Relaxed structures: LiCoO2

In LiCoO2, every Co atom was replaced by Al or Rh. Each began in the structure of LiCoO2, and the atoms and the lattice relaxed within its symmetry.

LiRhO2 (R-3m), held on the lattice of LiCoO2, relaxed in PBE (GPAW):
{"group": "R-3m", "cell": {"a": 2.859, "c": 14.093}, "sites": [["Li", "3a", 0, 0, 0], ["O", "6c", 0, 0, 0.2509], ["Rh", "3b", 0, 0, 0.5]]}

LiRhO2 (R-3m), held on the lattice of LiCoO2, relaxed in r2SCAN (VASP):
{"group": "R-3m", "cell": {"a": 2.812, "c": 13.953}, "sites": [["Li", "3a", 0, 0, 0], ["O", "6c", 0, 0, 0.2519], ["Rh", "3b", 0, 0, 0.5]]}
